Relaxed structures: SnSiO4

In SnSiO4, every Si atom was replaced by C or Ge. Each began in the structure of SnSiO4, and the atoms and the lattice relaxed within its symmetry.

SnSiO4 (P321), unstable to distortion according to a learned potential, relaxed in r2SCAN (VASP):
{"group": "P321", "cell": {"a": 5.299, "c": 9.584}, "sites": [["O", "2d", "1/3", "2/3", 0.2219], ["O", "3e", 0, 0.5, 0], ["O", "3f", 0, 0.6746, 0.5], ["Si", "2d", "1/3", "2/3", 0.0544], ["Sn", "2d", "1/3", "2/3", 0.4213]]}

SnSiO4 (P321), unstable to distortion according to a learned potential, relaxed in PBEsol (VASP):
{"group": "P321", "cell": {"a": 5.314, "c": 9.583}, "sites": [["O", "2d", "1/3", "2/3", 0.2231], ["O", "3e", 0, 0.4999, 0], ["O", "3f", 0, 0.6777, 0.5], ["Si", "2d", "1/3", "2/3", 0.0549], ["Sn", "2d", "1/3", "2/3", 0.4227]]}

SnCO4 (P321), unstable to distortion according to a learned potential, relaxed in PBEsol (VASP):
{"group": "P321", "cell": {"a": 4.643, "c": 9.329}, "sites": [["C", "2d", "1/3", "2/3", 0.0471], ["O", "2d", "1/3", "2/3", 0.1902], ["O", "3e", 0, 0.4018, 0], ["O", "3f", 0, 0.7076, 0.5], ["Sn", "2d", "1/3", "2/3", 0.3952]]}

SnGeO4 (P321), unstable to distortion according to a learned potential, relaxed in r2SCAN (VASP):
{"group": "P321", "cell": {"a": 5.367, "c": 9.86}, "sites": [["Ge", "2d", "1/3", "2/3", 0.0565], ["O", "2d", "1/3", "2/3", 0.231], ["O", "3e", 0, 0.3902, 0], ["O", "3f", 0, 0.6693, 0.5], ["Sn", "2d", "1/3", "2/3", 0.4251]]}

SnGeO4 (P321), unstable to distortion according to a learned potential, relaxed in PBEsol (VASP):
{"group": "P321", "cell": {"a": 5.351, "c": 9.857}, "sites": [["Ge", "2d", "1/3", "2/3", 0.0565], ["O", "2d", "1/3", "2/3", 0.2314], ["O", "3e", 0, 0.3844, 0], ["O", "3f", 0, 0.675, 0.5], ["Sn", "2d", "1/3", "2/3", 0.4257]]}

SnGeO4 (P321), held on the lattice of SnSiO4, relaxed in r2SCAN (VASP):
{"group": "P321", "cell": {"a": 5.299, "c": 9.584}, "sites": [["Ge", "2d", "1/3", "2/3", 0.0541], ["O", "2d", "1/3", "2/3", 0.2318], ["O", "3e", 0, 0.3755, 0], ["O", "3f", 0, 0.6829, 0.5], ["Sn", "2d", "1/3", "2/3", 0.4289]]}

SnGeO4 (P321), held on the lattice of SnSiO4, relaxed in PBEsol (VASP):
{"group": "P321", "cell": {"a": 5.314, "c": 9.583}, "sites": [["Ge", "2d", "1/3", "2/3", 0.0541], ["O", "2d", "1/3", "2/3", 0.2322], ["O", "3e", 0, 0.3746, 0], ["O", "3f", 0, 0.6853, 0.5], ["Sn", "2d", "1/3", "2/3", 0.4298]]}
